Relaxed structures: MnPS3

In MnPS3, every S atom was replaced by O, Se or Te. Each began in the structure of MnPS3, and the atoms and the lattice relaxed within its symmetry.

MnPSe3 (C2/m), held on the lattice of MnPS3, spin-polarized, relaxed in rev-vdW-DF2 (VASP):
{"group": "C2/m", "cell": {"a": 6.011, "b": 10.406, "c": 6.702, "beta": 107.31}, "sites": [["Mn", "4g", 0, 0.3334, 0], ["P", "4i", 0.058, 0, 0.1747], ["Se", "4i", 0.2294, 0.5, 0.2638], ["Se", "8j", 0.2342, 0.321, 0.7372]]}
